Crystal record: V2NAs (P63/mmc)

The starting structure is a calculated one from the Open Quantum Materials Database.

Our DFT code relaxed the cell in r2SCAN, with our DFT code's soft PAW datasets, plane waves to 500 eV, Gaussian smearing of 0.1 eV. A copy was also relaxed with the hybrid HSE06 (our DFT code).

Computing times, on virtual CPUs of a shared AMD EPYC server
Method | k-points | One run
r2SCAN (our DFT code) | 15×15×4 | 52 s on 1 CPU
TPSS (VASP) | 15×15×4 | not given
MS-PBEl (VASP) | 15×15×4 | not given
HSE06 (our DFT code) | 12×12×3 | 47 s on 6 CPUs
HISS+SOC (our DFT code) | 12×12×3 | 2.5 min on 16 CPUs
PBEsol+DMFT (w2dynamics) | 20×20×4 | not given
One run is the wall time to compute the 8-atom cell from scratch, at fixed geometry with those k-points, plus any analysis of its bands, orbitals and charges, which differs between methods. DMFT's k-points and times are for primitive cells, which can have fewer atoms, and one run covers its bands and all the iterations of its loop.

The resistivity is only the part that phonons cause in a perfect, ordered crystal, by the Boltzmann equation with harmonic phonons and no thermal expansion. In tests, half of 74 compounds measured 1.1 to 2 times r2SCAN's value, or 1.2 to 2.1 times PBEsol's, in part from their defects. A quarter measured more, carbides often several times as much, and a few about a third less than was computed. With a mean free path under about 3 nm a real metal's resistivity begins to saturate. That is left out, and may be why PBEsol puts titanium's and vanadium's about 25% high. Vanadium's is 60% high in r2SCAN, which makes its coupling too strong. The mean over directions is the inverse of the mean conductivity, and is near a polycrystal's value. HSE06 tends to make a metal's bands too wide and its moments too large, so a GGA is often nearer to measurement.

The crystal is hexagonal (P63/mmc). Its primitive cell in fractional coordinates:
a, b, c = 3.079, 3.079, 11.322 Å; α, β, γ = 90°, 90°, 120°
N 0 0 0
N 0 0 0.5
V 0.3333 0.6667 0.5878
V 0.6667 0.3333 0.4122
V 0.6667 0.3333 0.0878
V 0.3333 0.6667 0.9122
As 0.3333 0.6667 0.25
As 0.6667 0.3333 0.75

Property | r2SCAN | HSE06
Formation energy (eV/atom) | −0.843 | −0.802
Volume per atom (Å³) | 11.62 | 11.43
Resistivity from phonons at 300 K (mean over directions), in μΩ cm | 61.7 | n/a

It has no band gap in r2SCAN, and the states at the Fermi level are mainly V d. It has none in HSE06 or HISS+SOC either. PBEsol in our DFT code disagrees on the resistivity from phonons at 300 K (mean over directions), giving 35.8 μΩ cm. Dynamical mean-field theory (PBEsol+DMFT in w2dynamics; U = 5.8 eV and J = 0.64 eV on V d; a static U of 2 eV on As p and 6 eV on N p) describes the paramagnet at 600 K. Such results depend on U and J, and some true Mott insulators stay metals. The paramagnet is a Fermi liquid. It has a mass enhancement of 1.4 and no large unscreened d moment.

At 0 K, r2SCAN finds no imaginary vibration in a supercell of 400 atoms.